Relaxed structures: TiTa2NbC4

One point defect at a time was put into TiTa2NbC4: Ti vacancy; Nb vacancy. The perfect cell has 32 atoms. Its lattice was held, and the atoms relaxed.

TiTa2NbC4 (P2/m), relaxed in PBEsol (VASP):
{"group": "P2/m", "cell": {"a": 5.398, "b": 3.121, "c": 5.404, "beta": 109.4}, "sites": [["C", "2m", 0.25, 0, 0.7467], ["C", "2n", 0.2522, 0.5, 0.2537], ["Nb", "1e", 0.5, 0.5, 0], ["Ta", "1a", 0, 0, 0], ["Ta", "1f", 0, 0.5, 0.5], ["Ti", "1g", 0.5, 0, 0.5]]}

A neutral Ti vacancy in TiTa2NbC4 (P2/m), 32-atom cell, relaxed in PBEsol (VASP):
{"group": "C2/m", "cell": {"a": 12.484, "b": 6.243, "c": 8.816, "beta": 90.07}, "sites": [["C", "4i", 0.0005, 0, 0.2531], ["C", "4i", 0.0007, 0.5, 0.2484], ["C", "4i", 0.2491, 0, 0.2518], ["C", "4i", 0.2498, 0.5, 0.2517], ["C", "8j", 0.1263, 0.2563, 0.0004], ["C", "8j", 0.1264, 0.2501, 0.4993], ["Nb", "8j", 0.1234, 0.2487, 0.7568], ["Ta", "2c", 0, 0, 0.5], ["Ta", "2d", 0, 0.5, 0.5], ["Ta", "4i", 0.2416, 0, 0.9999], ["Ta", "8j", 0.1234, 0.2486, 0.2437], ["Ti", "2b", 0, 0.5, 0], ["Ti", "4i", 0.2496, 0.5, 0.4997]]}

A neutral Nb vacancy in TiTa2NbC4 (P2/m), 32-atom cell, relaxed in PBEsol (VASP):
{"group": "C2/m", "cell": {"a": 12.484, "b": 6.243, "c": 8.816, "beta": 90.07}, "sites": [["C", "4i", 0.0007, 0, 0.7457], ["C", "4i", 0.002, 0.5, 0.7491], ["C", "4i", 0.2485, 0, 0.7504], ["C", "4i", 0.2496, 0.5, 0.7505], ["C", "8j", 0.1247, 0.2502, 0.5009], ["C", "8j", 0.1268, 0.2544, 0.9982], ["Nb", "2b", 0, 0.5, 0], ["Nb", "4i", 0.2499, 0.5, 0.4995], ["Ta", "2c", 0, 0, 0.5], ["Ta", "2d", 0, 0.5, 0.5], ["Ta", "4i", 0.2411, 0, 0.9991], ["Ta", "8j", 0.1224, 0.2471, 0.242], ["Ti", "8j", 0.1237, 0.2489, 0.7566]]}
